Relaxed structures: TaV2N3

The amount of O in TaV2N3 was varied, by putting it in place of one N atom (next to 6 V) in cells of 24 and 12 atoms. In each cell the atoms and the lattice relaxed.

TaV2N3 (P-6m2), relaxed in LDA (VASP):
{"group": "P-6m2", "cell": {"a": 2.785, "c": 8.07}, "sites": [["N", "1c", "1/3", "2/3", 0], ["N", "2h", "1/3", "2/3", 0.3189], ["Ta", "1f", "2/3", "1/3", 0.5], ["V", "2i", "2/3", "1/3", 0.1595]]}

O substituting for N (next to 6 V) in TaV2N3 (P-6m2), 8.33% O, relaxed in LDA (VASP):
{"group": "P-6m2", "cell": {"a": 5.572, "c": 8.077}, "sites": [["N", "2g", 0, 0, 0.318], ["N", "3j", 0.0003, 0.5001, 0], ["N", "6n", 0.0007, 0.5004, 0.3192], ["O", "1a", 0, 0, 0], ["Ta", "1f", "2/3", "1/3", 0.5], ["Ta", "3k", 0.1666, 0.3331, 0.5], ["V", "2i", "2/3", "1/3", 0.1596], ["V", "6n", 0.1684, 0.3367, 0.161]]}

O substituting for N (next to 6 V) in TaV2N3 (P-6m2), 16.7% O, relaxed in LDA (VASP):
12
Lattice="2.7896 0 0 -1.3948 2.4159 0 0 0 16.1861" pbc="T T T"
O 0 1.611 0
V 1.395 0.805 1.339
N 0 1.611 2.583
Ta 1.395 0.805 4.066
N 0 1.611 5.512
V 1.395 0.805 6.808
N 0 1.611 8.093
V 1.395 0.805 9.378
N 0 1.611 10.674
Ta 1.395 0.805 12.12
N 0 1.611 13.603
V 1.395 0.805 14.847
